Relaxed structures: LaHg

Films of LaHg with (110) faces were cut to different thicknesses. Each has the bulk's composition, and bare surfaces. The in-plane lattice was held at the bulk's, and all atoms relaxed.

The (110) surface of LaHg (Pm-3m), 16.6 Å film, relaxed in PBE (VASP):
12
Lattice="3.9164 0 0 0 5.5386 0 0 0 26.8378" pbc="T T F"
La 0 2.769 6.517
Hg 1.958 0 6.653
Hg 1.958 2.769 9.108
La 0 0 9.399
La 0 2.769 11.936
Hg 1.958 0 12.163
Hg 1.958 2.769 14.674
La 0 0 14.902
La 0 2.769 17.439
Hg 1.958 0 17.73
Hg 1.958 2.769 20.184
La 0 0 20.32
